Relaxed structures: Mg3Sc2SiO8

In Mg3Sc2SiO8, a fraction x of the Sc atoms was replaced by Al. Every composition used one cell of 14 atoms with 2 of these sites, and the atoms and the lattice relaxed.

Mg3Sc2SiO8 (Cm), relaxed in PBEsol (VASP):
{"group": "Cm", "cell": {"a": 16.602, "b": 3.241, "c": 5.708, "beta": 96.36}, "sites": [["Mg", "2a", 0.1801, 0.5, 0.8957], ["Mg", "2a", 0.3249, 0, 0.1103], ["Mg", "2a", 0.3256, 0.5, 0.6114], ["O", "2a", 0.0607, 0.5, 0.8532], ["O", "2a", 0.0741, 0, 0.365], ["O", "2a", 0.1815, 0.5, 0.5207], ["O", "2a", 0.1832, 0, 0.0924], ["O", "2a", 0.2877, 0, 0.4367], ["O", "2a", 0.3015, 0.5, 0.9303], ["O", "2a", 0.4446, 0.5, 0.6394], ["O", "2a", 0.4462, 0, 0.1618], ["Sc", "2a", 0.0029, 0, 0.9968], ["Sc", "2a", 0.0073, 0.5, 0.5066], ["Si", "2a", 0.1798, 0, 0.38]]}

Mg3Sc2SiO8 (Cm), relaxed in r2SCAN (VASP):
{"group": "Cm", "cell": {"a": 16.59, "b": 3.242, "c": 5.713, "beta": 96.37}, "sites": [["Mg", "2a", 0.175, 0, 0.3888], ["Mg", "2a", 0.1758, 0.5, 0.8901], ["Mg", "2a", 0.3196, 0, 0.1031], ["O", "2a", 0.0547, 0.5, 0.8386], ["O", "2a", 0.0562, 0, 0.3609], ["O", "2a", 0.1986, 0, 0.0699], ["O", "2a", 0.2121, 0.5, 0.563], ["O", "2a", 0.316, 0.5, 0.9061], ["O", "2a", 0.318, 0, 0.4806], ["O", "2a", 0.4252, 0.5, 0.6352], ["O", "2a", 0.4386, 0, 0.1467], ["Sc", "2a", 0.4929, 0, 0.4937], ["Sc", "2a", 0.4975, 0.5, 0.0031], ["Si", "2a", 0.3197, 0.5, 0.6201]]}

Mg3ScAlSiO8 (Cm), relaxed in PBEsol (VASP):
{"group": "Cm", "cell": {"a": 16.693, "b": 3.135, "c": 5.592, "beta": 96.01}, "sites": [["Al", "2a", 0.0038, 0, 0.9994], ["Mg", "2a", 0.1789, 0.5, 0.8933], ["Mg", "2a", 0.3267, 0, 0.11], ["Mg", "2a", 0.3309, 0.5, 0.6167], ["O", "2a", 0.0586, 0.5, 0.8743], ["O", "2a", 0.0706, 0, 0.3366], ["O", "2a", 0.1739, 0.5, 0.5231], ["O", "2a", 0.1862, 0, 0.0902], ["O", "2a", 0.286, 0, 0.4409], ["O", "2a", 0.2994, 0.5, 0.9272], ["O", "2a", 0.4482, 0, 0.1456], ["O", "2a", 0.4484, 0.5, 0.6584], ["Sc", "2a", 0.0103, 0.5, 0.5083], ["Si", "2a", 0.1782, 0, 0.376]]}

Mg3ScAlSiO8 (Cm), relaxed in r2SCAN (VASP):
{"group": "Cm", "cell": {"a": 16.689, "b": 3.129, "c": 5.578, "beta": 96.11}, "sites": [["Al", "2a", 0.0038, 0, 0.9985], ["Mg", "2a", 0.1791, 0.5, 0.8938], ["Mg", "2a", 0.3264, 0, 0.1098], ["Mg", "2a", 0.3305, 0.5, 0.6173], ["O", "2a", 0.059, 0.5, 0.8752], ["O", "2a", 0.071, 0, 0.336], ["O", "2a", 0.1746, 0.5, 0.5222], ["O", "2a", 0.1864, 0, 0.091], ["O", "2a", 0.2863, 0, 0.4408], ["O", "2a", 0.2992, 0.5, 0.9274], ["O", "2a", 0.4477, 0.5, 0.6609], ["O", "2a", 0.4478, 0, 0.1437], ["Sc", "2a", 0.0098, 0.5, 0.5075], ["Si", "2a", 0.1785, 0, 0.3758]]}

Mg3Al2SiO8 (Cm), relaxed in PBEsol (VASP):
{"group": "Cm", "cell": {"a": 16.645, "b": 3.032, "c": 5.559, "beta": 95.62}, "sites": [["Al", "2a", 0.4912, 0, 0.498], ["Al", "2a", 0.4972, 0.5, 0.0362], ["Mg", "2a", 0.164, 0.5, 0.8843], ["Mg", "2a", 0.1722, 0, 0.3896], ["Mg", "2a", 0.3226, 0, 0.1011], ["O", "2a", 0.0425, 0.5, 0.849], ["O", "2a", 0.0541, 0, 0.3714], ["O", "2a", 0.2, 0, 0.0687], ["O", "2a", 0.2129, 0.5, 0.5792], ["O", "2a", 0.3164, 0, 0.4588], ["O", "2a", 0.3296, 0.5, 0.8997], ["O", "2a", 0.429, 0.5, 0.5926], ["O", "2a", 0.4453, 0, 0.1635], ["Si", "2a", 0.3229, 0.5, 0.6078]]}
